Computed properties of Sn2Ge2Te3Se (Pm)

Sn2Ge2Te3Se was built from SnGeSe2 (Pmn21; itself made from GeSe by substitution) by replacing 75% of the Se by Te in an ordered pattern.

Structure relaxed by rev-vdW-DF2 in the program VASP.

Computing times, on virtual CPUs of a shared server
Method | k-points | One run
rev-vdW-DF2 (VASP) | 9×3×8 | 4.5 min on 2 CPUs
One run is the wall time to compute the 8-atom cell from scratch, at fixed geometry with those k-points, plus any analysis of its bands, orbitals and charges, which differs between methods.

Spin-orbit coupling is left out of the properties listed below, though the crystal holds Te.

{"space_group": "Pm (No. 6)", "abc_angstrom": [4.699, 4.231, 11.662], "angles": [90, 90.47, 90], "sites": [["Ge", "1b", 0.0941, 0.5, 0.1133], ["Ge", "1a", 0.6504, 0, 0.8685], ["Te", "1a", 0.489, 0, 0.101], ["Te", "1b", 0.4699, 0.5, 0.3963], ["Se", "1b", 0.9914, 0.5, 0.8975], ["Te", "1a", 0.9791, 0, 0.6149], ["Sn", "1a", 0.9078, 0, 0.3566], ["Sn", "1b", 0.4182, 0.5, 0.6519]]}

Its rev-vdW-DF2 energy of mixing from SnGeSe2 and SnGeTe2 in the Pmn21 structure is +16 meV/atom.

Band gap (eV): rev-vdW-DF2 gives 0.12
Formation energy (eV/atom): rev-vdW-DF2 gives −0.194
Volume per atom (Å³): rev-vdW-DF2 gives 28.98